Relaxed structures: Mg3GaSn4

One point defect at a time was put into Mg3GaSn4: Sn-on-Ga antisite; H interstitial. The perfect cell has 32 atoms. Its lattice was held, and the atoms relaxed.

Mg3GaSn4 (Pmmm), relaxed in PBEsol:
{"group": "Pmmm", "cell": {"a": 4.322, "b": 4.505, "c": 9.443}, "sites": [["Ga", "1c", 0, 0, 0.5], ["Mg", "1a", 0, 0, 0], ["Mg", "2r", 0, 0.5, 0.2563], ["Sn", "1f", 0.5, 0.5, 0], ["Sn", "1h", 0.5, 0.5, 0.5], ["Sn", "2s", 0.5, 0, 0.2501]]}

A neutral Sn-on-Ga antisite in Mg3GaSn4 (Pmmm), 32-atom cell, relaxed in r2SCAN:
{"group": "Fmmm", "cell": {"a": 9.023, "b": 17.323, "c": 19.053}, "sites": [["Ga", "4b", 0, 0, 0.5], ["Ga", "8h", 0, 0.2429, 0], ["Mg", "8c", 0, 0.25, 0.25], ["Mg", "8i", 0, 0, 0.2488], ["Mg", "16j", 0.25, 0.25, 0.1223], ["Mg", "16n", 0.2479, 0, 0.3776], ["Sn", "4a", 0, 0, 0], ["Sn", "16k", 0.25, 0.1249, 0.25], ["Sn", "16m", 0, 0.1246, 0.3714], ["Sn", "16m", 0, 0.1272, 0.1268], ["Sn", "16o", 0.2337, 0.1279, 0.5]]}

A neutral Sn-on-Ga antisite in Mg3GaSn4 (Pmmm), 32-atom cell, relaxed in PBEsol:
{"group": "Fmmm", "cell": {"a": 9.011, "b": 17.288, "c": 18.886}, "sites": [["Ga", "4a", 0, 0, 0], ["Ga", "8h", 0, 0.2442, 0.5], ["Mg", "8c", 0, 0.25, 0.25], ["Mg", "8i", 0, 0, 0.2512], ["Mg", "16j", 0.25, 0.25, 0.1229], ["Mg", "16n", 0.2473, 0, 0.1229], ["Sn", "4b", 0, 0, 0.5], ["Sn", "16k", 0.25, 0.1249, 0.25], ["Sn", "16m", 0, 0.1248, 0.1271], ["Sn", "16m", 0, 0.1272, 0.3741], ["Sn", "16o", 0.2363, 0.1278, 0]]}

A neutral H interstitial in Mg3GaSn4 (Pmmm), 32-atom cell, relaxed in r2SCAN:
33
Lattice="0 -9.0232 0 8.6614 -4.5116 0 0 4.5116 9.5264" pbc="T T T"
Sn 6.485 -11.29 0.015
Sn 6.546 -6.812 0.042
Mg 4.376 -4.582 0.008
Mg 4.345 -9.041 0.054
Mg 8.631 -4.608 0.068
Sn 2.069 -6.919 0.259
Sn 6.518 -9.06 2.347
Sn 6.412 -4.558 2.336
Sn 2.204 -4.534 2.27
Mg 8.574 -11.318 2.497
Mg 0.015 -2.33 2.517
Mg 4.298 -2.248 2.481
Sn 2.085 -0.086 2.455
Mg 4.314 -6.877 2.553
Ga 8.602 -4.405 4.694
Ga 4.26 -8.939 4.829
Ga 8.584 -8.941 4.803
Sn 6.525 -6.683 4.792
Sn 2.064 -6.576 4.76
Ga 4.339 -4.479 4.772
Sn 6.411 -2.213 4.765
Sn 2.171 -2.317 4.909
Sn 2.025 0.118 6.945
Sn 6.556 -8.962 7.131
Mg 4.331 -6.752 7.058
Mg 4.465 -2.3 7.135
Mg 8.596 -2.164 7.084
Sn 6.555 -4.561 7.176
Mg 0.072 -2.286 7.223
Sn 2.241 -4.474 7.276
H 3.535 -1.013 8.136
Mg 0.051 -0.014 9.506
Sn 2.219 2.202 9.5

A neutral H interstitial in Mg3GaSn4 (Pmmm), 32-atom cell, relaxed in PBEsol:
33
Lattice="0 -9.0109 0 8.6438 -4.5054 0 0 4.5054 9.4429" pbc="T T T"
Sn 6.482 -11.255 0.03
Mg 4.328 -9.017 0.044
Sn 6.508 -6.788 0.033
Mg 4.373 -4.519 0.027
Mg 8.607 -4.57 0.066
Sn 2.079 -6.873 0.188
Sn 2.189 -4.508 2.302
Sn 6.496 -9.016 2.37
Sn 6.42 -4.521 2.371
Mg 4.3 -2.228 2.448
Sn 2.091 -0.048 2.448
Mg 8.581 -11.274 2.462
Mg 4.313 -6.814 2.47
Mg 0.006 -2.296 2.46
Sn 2.103 -6.655 4.698
Ga 8.587 -4.471 4.687
Sn 6.441 -2.239 4.725
Ga 8.616 -8.977 4.756
Sn 6.505 -6.743 4.751
Ga 4.337 -4.513 4.751
Sn 2.172 -2.311 4.813
Ga 4.288 0.036 4.761
Sn 2.045 0.098 6.924
Mg 4.32 -6.75 7.015
Mg 4.423 -2.279 7.034
Mg 8.597 -2.168 7.024
Sn 6.52 -8.963 7.096
Sn 6.523 -4.536 7.104
Mg 0.043 -2.267 7.111
Sn 2.214 -4.473 7.17
H 3.434 -1.07 8.154
Mg 0.035 -0.004 9.432
Sn 2.195 2.222 9.423
